Crystal record: CaHfRu4Ge4 (C2/m)

The starting structure is that of GdRu2Si2 (I4/mmm), with Gd replaced by equal parts of Ca and Hf and Si replaced by Ge in one ordered arrangement.

GPAW relaxed the cell in PBE, with GPAW's PBE PAW data sets, plane waves to 550 eV, Gaussian smearing of 0.1 eV. A copy was also relaxed with the machine-learned potential MACE-MPA-0.

Computing times, on virtual CPUs of a shared server
Method | k-points | One run
PBE (GPAW) | 8×8×4 | 1.9 min on 8 CPUs
MS2 (VASP) | 8×8×4 | not given
MACE-MPA-0 | n/a | under 1 s on 1 CPU
One run is the wall time to compute the 10-atom cell from scratch, at fixed geometry with those k-points, plus any analysis of its bands, orbitals and charges, which differs between methods.

A machine-learned potential finds that this structure, once disturbed, distorts and gains at least 7 meV per atom. The density of states is a broadened average over interpolated bands, and can be 20% or more from the value at the Fermi level itself. The k-mesh alone can make changes of about 3% in the density of states, so its trend here is hardly resolved.

The crystal is monoclinic (C2/m). Its primitive cell in JSON:
{"lattice_angstrom": [[-2.1386, -2.1126, -4.8697], [-2.1386, 2.1126, -4.8697], [8.5102, 0.0, 0.0002]], "species": ["Ca", "Ge", "Ge", "Ge", "Ge", "Ru", "Ru", "Ru", "Ru", "Hf"], "fractional": [[0.0, 0.0, 0.0], [0.626, 0.626, 0.8153], [0.3687, 0.3687, 0.6882], [0.6313, 0.6313, 0.3118], [0.374, 0.374, 0.1847], [0.2428, 0.2428, 0.8698], [0.7401, 0.7401, 0.6182], [0.2599, 0.2599, 0.3818], [0.7572, 0.7572, 0.1302], [0.0, 0.0, 0.5]]}

Method | Formation energy (eV/atom) | Volume per atom (Å³) | Bulk modulus (GPa) | Density of states at E_F (states/eV per atom)
PBE | −0.411 | 17.51 | n/a | 0.53
MACE-MPA-0 | −0.427 | 17.65 | 123 | n/a

It has no band gap in PBE, and the states at the Fermi level are mainly Ru d.

At 0 K, MACE-MPA-0 finds it unstable, with imaginary vibration at the zone centre (down to 36i cm⁻¹).